Relaxed structures: NbSeTe

One point defect at a time was put into NbSeTe: Te-on-Nb antisite (next to 2 Se and 4 Te); Te vacancy (site 1 of 3); Se-on-Te antisite (site 1 of 3). The perfect cell has 27 atoms. Its lattice was held, and the atoms relaxed.

NbSeTe (Cm), relaxed in PBE+D3(BJ) (VASP):
{"group": "Cm", "cell": {"a": 14.293, "b": 3.497, "c": 8.859, "beta": 109.85}, "sites": [["Nb", "2a", 0.1404, 0.5, 0.2929], ["Nb", "2a", 0.3573, 0, 0.7099], ["Nb", "2a", 0.4956, 0.5, 0.0042], ["Se", "2a", 0.0172, 0, 0.3177], ["Se", "2a", 0.2097, 0.5, 0.62], ["Se", "2a", 0.4829, 0.5, 0.6909], ["Te", "2a", 0.1456, 0.5, 0.9917], ["Te", "2a", 0.3078, 0, 0.3681], ["Te", "2a", 0.3435, 0, 0.0047]]}

A neutral Te-on-Nb antisite (next to 2 Se and 4 Te) in NbSeTe (Cm), 27-atom cell, relaxed in PBE+D3(BJ) (VASP):
27
Lattice="-3.2476 0 8.2425 -7.1435 -5.245 -0.2066 7.1435 -5.245 0.2066" pbc="T T T"
Te -2.175 -8.589 0.046
Te -2.187 -5.245 0.049
Te -2.175 -1.901 0.046
Te 2.303 -8.615 0.143
Nb 0.082 -6.811 0.075
Te 2.329 -5.245 0.126
Nb 0.082 -3.679 0.075
Te 2.303 -1.875 0.143
Se -7.769 -5.245 2.183
Nb 1.149 -8.68 2.567
Se -0.754 -6.972 2.625
Nb 1.145 -5.245 2.555
Se -0.754 -3.518 2.625
Nb 1.149 -1.81 2.567
Se -4.183 -5.245 3.098
Se 2.996 -7 3.232
Se 2.996 -3.49 3.232
Te -6.519 -6.985 5.15
Te -6.519 -3.505 5.15
Se 4.691 -5.245 5.203
Te 0.619 -5.245 5.378
Nb -4.368 -8.733 5.702
Se -2.497 -6.974 5.733
Se -2.497 -3.516 5.733
Nb -4.368 -1.757 5.702
Nb -4.362 -5.245 5.791
Te 3.953 -5.245 7.704

A neutral Te vacancy (site 1 of 3) in NbSeTe (Cm), 27-atom cell, relaxed in PBE+D3(BJ) (VASP):
26
Lattice="-3.2476 0 8.2425 -7.1435 -5.245 -0.2066 7.1435 -5.245 0.2066" pbc="T T T"
Te -2.173 -8.819 -0.029
Te -2.173 -1.671 -0.029
Te -2.143 -5.245 0.053
Se -7.88 -5.245 2.32
Nb 1.136 -8.754 2.428
Nb 1.167 -5.245 2.416
Nb 1.136 -1.736 2.428
Se -0.724 -6.991 2.588
Se -0.724 -3.499 2.588
Se -4.202 -5.245 3.071
Se 2.949 -6.972 3.22
Se 2.949 -3.518 3.22
Te -6.422 -6.993 5.074
Te -6.422 -3.497 5.074
Te 0.655 -5.245 5.262
Nb -4.301 -8.777 5.735
Se -2.45 -6.984 5.721
Se -2.45 -3.506 5.721
Nb -4.301 -1.713 5.735
Nb -4.286 -5.245 5.844
Se 4.722 -5.245 5.815
Nb -10.287 -5.245 7.973
Te -1.016 -8.637 8.228
Nb -3.301 -7.085 8.238
Nb -3.301 -3.405 8.238
Te -1.016 -1.853 8.228

A neutral Se-on-Te antisite (site 1 of 3) in NbSeTe (Cm), 27-atom cell, relaxed in PBE+D3(BJ) (VASP):
27
Lattice="-3.2476 0 8.2425 -7.1435 -5.245 -0.2066 7.1435 -5.245 0.2066" pbc="T T T"
Te -2.109 -8.757 -0.006
Te -2.119 -5.245 -0.007
Te -2.109 -1.733 -0.006
Se 2.059 -5.245 0.117
Se -7.881 -5.245 2.341
Nb 1.119 -8.738 2.442
Nb 1.103 -5.245 2.439
Nb 1.119 -1.752 2.442
Se -0.75 -6.995 2.556
Se -0.75 -3.495 2.556
Se -4.215 -5.245 3.041
Se 2.925 -6.992 3.244
Se 2.925 -3.498 3.244
Te -6.441 -6.999 5.075
Te -6.441 -3.491 5.075
Te 0.681 -5.245 5.31
Se -2.451 -6.985 5.636
Se -2.451 -3.505 5.636
Nb -4.296 -8.743 5.767
Nb -4.295 -5.245 5.765
Se 4.689 -5.245 5.818
Nb -4.296 -1.747 5.767
Nb -10.296 -5.245 7.999
Nb -3.167 -6.973 8.22
Nb -3.167 -3.517 8.22
Te -0.998 -8.716 8.25
Te -0.998 -1.774 8.25
